Computed properties of BaAlZn2 (Fm-3m)

BaAlZn2 was built from BaMgZn2 (Fm-3m) by replacing Mg by Al.

Method
The geometry is from r2SCAN (our DFT code, 500 eV cutoff) under symmetry constraints. Values from PBEsol (our DFT code) follow a separate relaxation.

Computing times, on virtual CPUs of a shared AMD EPYC server
Method | k-points | One run
r2SCAN (our DFT code) | 8×8×8 | 24 s on 1 CPU
PBEsol (our DFT code) | 8×8×8 | 16 s on 1 CPU
MN15-L (VASP) | 8×8×8 | not given
HSE06 (our DFT code) | 7×7×7 | 40 s on 2 CPUs
HSE12s (our DFT code) | 7×7×7 | 43 s on 2 CPUs
One run is the wall time to compute the 4-atom cell from scratch, at fixed geometry with those k-points, plus any analysis of its bands, orbitals and charges, which differs between methods.

A machine-learned potential finds that this structure, once disturbed, distorts and gains at least 160 meV per atom. The plasma energy is the unscreened one, from the bands' slopes on the Fermi surface, which was sampled on a fine grid of its own, and not on the k-mesh. It is not the plasmon's energy, which is shifted by transitions between bands. Among metals that have been measured, Drude fits to optical data mostly come within 10% of such values for simple and noble metals. They are up to about 40% lower for transition metals and their compounds, and lower still for strongly correlated ones. The product ρλ of resistivity and mean free path follows from the Fermi surface alone, which was sampled on a fine grid of its own, and not on the k-mesh. It assumes one mean free path λ for all electrons, and gives neither ρ nor λ by itself. The smaller it is, the less resistivity a thin film's or wire's surfaces add. As a guide to real films it is rough: among metals that have been measured, fits to resistivity against thickness match it for some, and are larger for most, at times tenfold.

Structure
{"space_group": "Fm-3m (No. 225)", "abc_angstrom": [7.209, 7.209, 7.209], "angles": [90, 90, 90], "sites": [["Al", "4b", 0, 0, 0.5], ["Zn", "8c", 0.25, 0.25, 0.25], ["Ba", "4a", 0, 0, 0]]}

Properties
Method | Formation energy (eV/atom) | Volume per atom (Å³) | Drude plasma energy (mean over directions), in eV | Resistivity times mean free path, ρλ (mean over directions), in 10⁻¹⁶ Ω m²
r2SCAN | −0.021 | 23.42 | 6.09 | 12.2
PBEsol | −0.045 | 22.41 | 5.99 | 11.8

It has no band gap in r2SCAN. It has none in HSE06 or HSE12s either. r2SCAN+D4 in our DFT code has no result, as its dispersion term jumps near this geometry.

Stability
At 0 K, PBEsol finds almost no stiffness against one strain.